Relaxed structures: Cu2Ga2Se3Te

Shear strain was applied to Cu2Ga2Se3Te between [100] and [010]. The strain is the decrease of the right angle between them, in hundredths of a radian. Indices refer to the conventional cell of the ordered crystal (C2). On the tetragonal axes of the simpler crystal in which Se and Te aren't told apart, [010] is of the type <100> and [100] is of the type <101>. Only the atoms relaxed in the strained cells.

Cu2Ga2Se3Te (C2), relaxed in HSE06 (our DFT code):
{"group": "C2", "cell": {"a": 12.662, "b": 5.743, "c": 5.771, "beta": 116.48}, "sites": [["Cu", "4c", 0.1314, 0.9997, 0.8685], ["Ga", "4c", 0.1282, 0.5225, 0.3877], ["Se", "2b", 0, 0.7651, 0.5], ["Se", "4c", 0.2499, 0.2644, 0.7461], ["Te", "2a", 0, 0.2546, 0]]}

Cu2Ga2Se3Te (C2), relaxed in LDA (CP2K):
{"group": "C2", "cell": {"a": 12.535, "b": 5.641, "c": 5.649, "beta": 116.4}, "sites": [["Cu", "4c", 0.1322, 0.9983, 0.8684], ["Ga", "4c", 0.1282, 0.5237, 0.3884], ["Se", "2b", 0, 0.7741, 0.5], ["Se", "4c", 0.2497, 0.2634, 0.7557], ["Te", "2a", 0, 0.2478, 0]]}

Cu2Ga2Se3Te (C2), +1.2% shear strain between [100] and [010], relaxed in HSE06 (our DFT code):
8
Lattice="6.3147 -2.8336 -0.0239 6.3489 2.9102 -0.024 -2.5534 -0.0153 5.1762" pbc="T T T"
Te 6.322 -1.371 -0.018
Cu 10.67 0.063 0.632
Se 2.506 -1.339 1.306
Ga 6.968 0.174 1.975
Se 5.055 1.553 2.568
Ga 3.149 0.145 3.15
Se 7.579 -1.306 3.829
Cu -0.547 -0.005 4.483

Cu2Ga2Se3Te (C2), +1.2% shear strain between [100] and [010], relaxed in PBEsol (our DFT code):
8
Lattice="6.2839 -2.7969 0 6.3179 2.8725 0 -2.5217 -0.0151 5.089" pbc="T T T"
Te 6.288 -1.399 0.006
Cu 10.616 0.057 0.663
Se 2.526 -1.325 1.245
Ga 6.942 0.177 1.972
Se 5.042 1.585 2.549
Ga 3.147 0.149 3.112
Se 7.529 -1.295 3.849
Cu -0.523 -0.006 4.415

Cu2Ga2Se3Te (C2), +1.2% shear strain between [100] and [010], relaxed in r2SCAN (our DFT code):
8
Lattice="6.3075 -2.8162 -0.0099 6.3416 2.8923 -0.01 -2.5392 -0.0152 5.1308" pbc="T T T"
Te 6.312 -1.388 -0.004
Cu 10.658 0.06 0.651
Se 2.521 -1.334 1.274
Ga 6.965 0.176 1.976
Se 5.057 1.57 2.56
Ga 3.153 0.147 3.131
Se 7.565 -1.302 3.842
Cu -0.535 -0.003 4.449

Cu2Ga2Se3Te (C2), +1.2% shear strain between [100] and [010], relaxed in LDA (CP2K):
8
Lattice="6.2507 -2.7831 -0.0019 6.2845 2.8583 -0.0019 -2.51 -0.0151 5.0609" pbc="T T T"
Te 6.255 -1.385 0.004
Cu 10.554 0.052 0.657
Se 2.512 -1.319 1.238
Ga 6.905 0.178 1.961
Se 5.015 1.576 2.533
Ga 3.13 0.15 3.092
Se 7.489 -1.289 3.824
Cu -0.516 -0.01 4.389

Cu2Ga2Se3Te (C2), +2.4% shear strain between [100] and [010], relaxed in HSE06 (our DFT code):
8
Lattice="6.2976 -2.7953 -0.0238 6.366 2.9485 -0.0241 -2.5534 -0.0307 5.1762" pbc="T T T"
Te 6.312 -1.333 -0.013
Cu 10.677 0.128 0.626
Se 2.494 -1.325 1.309
Ga 6.972 0.219 1.974
Se 5.055 1.584 2.571
Ga 3.153 0.161 3.149
Se 7.566 -1.259 3.832
Cu -0.539 -0.009 4.477

Cu2Ga2Se3Te (C2), +2.4% shear strain between [100] and [010], relaxed in PBEsol (our DFT code):
8
Lattice="6.2669 -2.7591 0 6.3349 2.9103 0 -2.5217 -0.0303 5.089" pbc="T T T"
Te 6.275 -1.361 0.012
Cu 10.622 0.118 0.657
Se 2.514 -1.31 1.248
Ga 6.946 0.221 1.97
Se 5.044 1.615 2.554
Ga 3.152 0.165 3.11
Se 7.517 -1.25 3.851
Cu -0.517 -0.007 4.409

Cu2Ga2Se3Te (C2), +2.4% shear strain between [100] and [010], relaxed in r2SCAN (our DFT code):
8
Lattice="6.2904 -2.7782 -0.0099 6.3587 2.9304 -0.01 -2.5392 -0.0305 5.1308" pbc="T T T"
Te 6.3 -1.35 0.002
Cu 10.663 0.122 0.646
Se 2.509 -1.319 1.276
Ga 6.969 0.221 1.973
Se 5.058 1.6 2.565
Ga 3.157 0.163 3.129
Se 7.553 -1.255 3.844
Cu -0.528 -0.004 4.444

Cu2Ga2Se3Te (C2), +2.4% shear strain between [100] and [010], relaxed in LDA (CP2K):
8
Lattice="6.2337 -2.7455 -0.0019 6.3014 2.8959 -0.0019 -2.51 -0.0301 5.0609" pbc="T T T"
Te 6.242 -1.348 0.01
Cu 10.559 0.113 0.652
Se 2.5 -1.304 1.24
Ga 6.909 0.221 1.959
Se 5.017 1.607 2.538
Ga 3.134 0.166 3.089
Se 7.477 -1.244 3.826
Cu -0.51 -0.011 4.383

Cu2Ga2Se3Te (C2), +3.6% shear strain between [100] and [010], relaxed in HSE06 (our DFT code):
8
Lattice="6.2805 -2.757 -0.0238 6.3831 2.9868 -0.0242 -2.5534 -0.046 5.1762" pbc="T T T"
Te 6.301 -1.295 -0.007
Cu 10.683 0.191 0.62
Se 2.481 -1.31 1.312
Ga 6.975 0.264 1.972
Se 5.056 1.615 2.576
Ga 3.157 0.177 3.147
Se 7.555 -1.212 3.834
Cu -0.532 -0.011 4.471

Cu2Ga2Se3Te (C2), +3.6% shear strain between [100] and [010], relaxed in PBEsol (our DFT code):
8
Lattice="6.2499 -2.7213 0 6.3519 2.9481 0 -2.5217 -0.0454 5.089" pbc="T T T"
Te 6.263 -1.324 0.018
Cu 10.627 0.18 0.652
Se 2.501 -1.295 1.25
Ga 6.95 0.264 1.968
Se 5.046 1.645 2.559
Ga 3.156 0.18 3.109
Se 7.506 -1.204 3.854
Cu -0.509 -0.008 4.403

Cu2Ga2Se3Te (C2), +3.6% shear strain between [100] and [010], relaxed in r2SCAN (our DFT code):
8
Lattice="6.2733 -2.7401 -0.0098 6.3758 2.9685 -0.01 -2.5392 -0.0457 5.1308" pbc="T T T"
Te 6.289 -1.312 0.007
Cu 10.67 0.187 0.639
Se 2.495 -1.304 1.28
Ga 6.972 0.264 1.972
Se 5.059 1.631 2.568
Ga 3.161 0.179 3.128
Se 7.54 -1.209 3.848
Cu -0.52 -0.007 4.436

Cu2Ga2Se3Te (C2), +3.6% shear strain between [100] and [010], relaxed in LDA (CP2K):
8
Lattice="6.2168 -2.7079 -0.0019 6.3184 2.9335 -0.0019 -2.51 -0.0452 5.0609" pbc="T T T"
Te 6.23 -1.31 0.016
Cu 10.566 0.176 0.646
Se 2.487 -1.289 1.243
Ga 6.913 0.264 1.957
Se 5.019 1.637 2.542
Ga 3.139 0.183 3.088
Se 7.464 -1.199 3.829
Cu -0.503 -0.013 4.377
